Relaxed structures: CsRbNiF6

In CsRbNiF6, every Rb atom was replaced by Li, Na or K. Each began in the structure of CsRbNiF6, and the atoms and the lattice relaxed within its symmetry.

CsKNiF6 (F-43m), held on the lattice of CsRbNiF6, relaxed in PBEsol (Quantum ESPRESSO):
{"group": "F-43m", "cell": {"a": 8.663}, "sites": [["Cs", "4c", 0.25, 0.25, 0.25], ["F", "24f", 0, 0, 0.2066], ["K", "4d", 0.25, 0.25, 0.75], ["Ni", "4a", 0, 0, 0]]}
